Relaxed structures: SbTiO3

Films of SbTiO3 with (11-20) faces were cut to different thicknesses. Each has the bulk's composition, and bare surfaces. Indices refer to the conventional cell of the ordered crystal (R3m). The in-plane lattice was held at the bulk's, and all atoms relaxed.

The (11-20) surface of SbTiO3 (R3m), 5.6 Å film, spin-polarized, relaxed in r2SCAN (VASP):
10
Lattice="5.7923 0.0277 0 -0.0339 4.0906 0 0 0 18.4668" pbc="T T F"
Sb 1.106 2.267 5.933
O 1.402 0.209 6.475
O 1.802 2.252 7.845
Ti 1.959 0.293 8.274
O 3.692 0.234 8.811
O 0.796 0.22 9.656
Ti 4.855 0.307 10.193
O 4.698 2.266 10.622
O 4.298 0.223 11.991
Sb 4.003 2.281 12.534

The (11-20) surface of SbTiO3 (R3m), 5.6 Å film, spin-polarized, relaxed in PBEsol (VASP):
10
Lattice="5.6963 0.0006 0 -0.052 4.0093 0 0 0 18.4668" pbc="T T F"
Sb 0.915 2.214 5.962
O 1.433 0.217 6.43
O 1.758 2.226 7.83
Ti 1.972 0.222 8.255
O 3.694 0.225 8.793
O 0.846 0.225 9.673
Ti 4.821 0.223 10.212
O 4.606 2.226 10.636
O 4.282 0.217 12.037
Sb 3.763 2.215 12.505

The (11-20) surface of SbTiO3 (R3m), 8.5 Å film, spin-polarized, relaxed in r2SCAN (VASP):
15
Lattice="5.7923 0.0277 0 -0.0339 4.0906 0 0 0 21.2889" pbc="T T F"
Sb 2.093 2.288 5.651
O 1.887 0.255 6.217
O 1.959 2.306 7.702
Ti 1.889 0.197 8.115
O 0.452 0.216 9.204
O 3.296 0.416 9.359
Ti 5.098 0.192 10.644
Sb 2.748 1.924 10.644
O 4.677 2.319 10.644
O 3.296 0.416 11.93
O 0.452 0.216 12.084
Ti 1.889 0.197 13.174
O 1.959 2.306 13.586
O 1.887 0.255 15.072
Sb 2.093 2.288 15.637

The (11-20) surface of SbTiO3 (R3m), 8.5 Å film, spin-polarized, relaxed in PBEsol (VASP):
15
Lattice="5.6963 0.0006 0 -0.052 4.0093 0 0 0 21.2889" pbc="T T F"
Sb 2.176 2.229 5.63
O 1.842 0.23 6.21
O 1.914 2.239 7.712
Ti 1.846 0.179 8.11
O 0.426 0.232 9.21
O 3.227 0.362 9.372
Ti 4.971 0.196 10.644
Sb 2.61 1.91 10.644
O 4.571 2.265 10.644
O 3.227 0.362 11.917
O 0.426 0.232 12.079
Ti 1.846 0.179 13.179
O 1.914 2.239 13.577
O 1.842 0.23 15.079
Sb 2.176 2.229 15.659
